Tetragonal Ga8Sn from first principles

The starting structure is a calculated one from the Alexandria database (agm003300501).

r2SCAN: meta-GGA DFT (VASP), gave the structure
PBEsol: plane-wave DFT (GPAW), relaxed for itself
SevenNet-0: machine-learned potential, relaxed for itself

Computing times, on virtual CPUs of a shared AMD EPYC server
Method | k-points | One run
r2SCAN (VASP) | 7×7×7 | not given
r2SCAN (GPAW) | 7×7×7 | 2 min on 8 CPUs
PBEsol (GPAW) | 7×7×7 | 2 min on 2 CPUs
HLE17 (VASP) | 7×7×7 | not given
SevenNet-0 | n/a | under 1 s on 1 CPU
One run is the wall time to compute the 9-atom cell from scratch, at fixed geometry with those k-points, plus any analysis of its bands, orbitals and charges, which differs between methods.

The density of states is a broadened average over interpolated bands, and can be 20% or more from the value at the Fermi level itself. The k-mesh alone can make changes of about 3% in the density of states, so its trend here is hardly resolved.

Formation energy (eV/atom): r2SCAN gives 0.160, PBEsol gives 0.004, SevenNet-0 gives 0.032
Volume per atom (Å³): r2SCAN gives 19.10, PBEsol gives 18.95, SevenNet-0 gives 20.16
Bulk modulus (GPa): SevenNet-0 gives 45
Density of states at E_F (states/eV per atom): r2SCAN gives 0.37, PBEsol gives 0.38

It has no band gap in r2SCAN, and the states at the Fermi level are mainly Ga p and Ga s.

At 0 K, SevenNet-0 finds a vibration that is very soft or unstable. In r2SCAN it is unstable against its elements.

The crystal is tetragonal (I4/mmm). Its primitive cell in POSCAR format:
Ga8Sn
1.0
-4.3406 4.3406 2.2809
4.3406 -4.3406 2.2809
4.3406 4.3406 -2.2809
Ga Sn
8 1
Direct
0.3273 0.3273 0.6545
0.6727 0.6727 0.3455
0.3273 0.6727 0
0.6727 0.3273 0
0 0.3417 0.3417
0 0.6583 0.6583
0.3417 0 0.3417
0.6583 0 0.6583
0 0 0